Crystal record: Nb4W2SiGe3 (Amm2)

Nb4W2SiGe3 was built from Nb2WSi2 (P4/mbm) by replacing 75% of the Si by Ge in an ordered pattern.

How was it computed?
r2SCAN: meta-GGA DFT (our DFT code), gave the structure
HSE06: hybrid DFT (our DFT code), relaxed for itself
PBEsol: plane-wave DFT (our DFT code), relaxed for itself

Computing times, on virtual CPUs of a shared AMD EPYC server
Method | k-points | One run
r2SCAN (our DFT code) | 5×5×9 | 1.7 min on 1 CPU
PBEsol (our DFT code) | 5×5×9 | 74 s on 1 CPU
revTPSS (VASP) | 5×5×9 | not given
HSE06 (our DFT code) | 5×5×9 | 77 s on 6 CPUs
One run is the wall time to compute the 10-atom cell from scratch, at fixed geometry with those k-points, plus any analysis of its bands, orbitals and charges, which differs between methods.

HSE06 tends to make a metal's bands too wide and its moments too large, so a GGA is often nearer to measurement. The density of states is a broadened average over interpolated bands, and can be 20% or more from the value at the Fermi level itself. The k-mesh alone can make changes of about 3% in the density of states, so its trend here is hardly resolved.

What does the calculation predict?
Property | r2SCAN | HSE06 | PBEsol
Formation energy (eV/atom) | −0.313 | −0.359 | −0.348
Volume per atom (Å³) | 15.95 | 15.78 | 15.69
Bulk modulus (GPa) | 210 | n/a | 213
Density of states within 0.4 eV of E_F (states/eV per atom) | 0.56 | 0.46 | 0.61
Shear modulus (GPa) | 112 | n/a | 112
Debye temperature from elasticity (K) | 435 | n/a | 433

It has no band gap in r2SCAN, and the states at the Fermi level are mainly Nb d and W d. It has none in HSE06 either.

What is known of its stability?
At 0 K, PBEsol finds no imaginary vibration at the zone centre, though the machine-learned potential MACE-MPA-0 finds a vibration that is very soft or unstable.

Where are the atoms?
Orthorhombic, Amm2 (No. 38), with a = 3.571 Å, b = 9.437 Å, c = 9.463 Å
Ge 4e (1/2, 0.365, 0.499), 2b (1/2, 0, 0.367)
Si 2b (1/2, 0, 0.633)
Nb 4d (0, 0.336, 0.006), 2a (0, 0, 0.827), 2a (0, 0, 0.166)
W 4e (1/2, 0.253, 0.248)